Relaxed structures: SnGe3

In SnGe3, every Sn atom was replaced by Si or Pb. Each began in the structure of SnGe3, and the atoms and the lattice relaxed within its symmetry.

SnGe3 (P3m1), relaxed in LDA:
{"group": "P3m1", "cell": {"a": 4.122, "c": 13.569}, "sites": [["Ge", "1a", 0, 0, 0.0793], ["Ge", "1a", 0, 0, 0.6064], ["Ge", "1a", 0, 0, 0.9006], ["Ge", "1b", "1/3", "2/3", 0.3428], ["Ge", "1c", "2/3", "1/3", 0.6627], ["Ge", "1c", "2/3", "1/3", 0.8446], ["Sn", "1a", 0, 0, 0.4136], ["Sn", "1b", "1/3", "2/3", 0.15]]}

SiGe3 (P3m1), relaxed in LDA:
{"group": "P3m1", "cell": {"a": 3.921, "c": 12.876}, "sites": [["Ge", "1a", 0, 0, 0.0971], ["Ge", "1a", 0, 0, 0.5893], ["Ge", "1a", 0, 0, 0.9085], ["Ge", "1b", "1/3", "2/3", 0.3443], ["Ge", "1c", "2/3", "1/3", 0.6542], ["Ge", "1c", "2/3", "1/3", 0.8439], ["Si", "1a", 0, 0, 0.4051], ["Si", "1b", "1/3", "2/3", 0.1576]]}

PbGe3 (P3m1), relaxed in LDA:
{"group": "P3m1", "cell": {"a": 4.174, "c": 13.898}, "sites": [["Ge", "1a", 0, 0, 0.0717], ["Ge", "1a", 0, 0, 0.6125], ["Ge", "1a", 0, 0, 0.8975], ["Ge", "1b", "1/3", "2/3", 0.3416], ["Ge", "1c", "2/3", "1/3", 0.6656], ["Ge", "1c", "2/3", "1/3", 0.8441], ["Pb", "1a", 0, 0, 0.4185], ["Pb", "1b", "1/3", "2/3", 0.1483]]}

PbGe3 (P3m1), held on the lattice of SnGe3, relaxed in LDA:
{"group": "P3m1", "cell": {"a": 4.127, "c": 13.544}, "sites": [["Ge", "1a", 0, 0, 0.0718], ["Ge", "1a", 0, 0, 0.614], ["Ge", "1a", 0, 0, 0.8957], ["Ge", "1b", "1/3", "2/3", 0.3422], ["Ge", "1c", "2/3", "1/3", 0.6647], ["Ge", "1c", "2/3", "1/3", 0.8445], ["Pb", "1a", 0, 0, 0.4189], ["Pb", "1b", "1/3", "2/3", 0.1482]]}
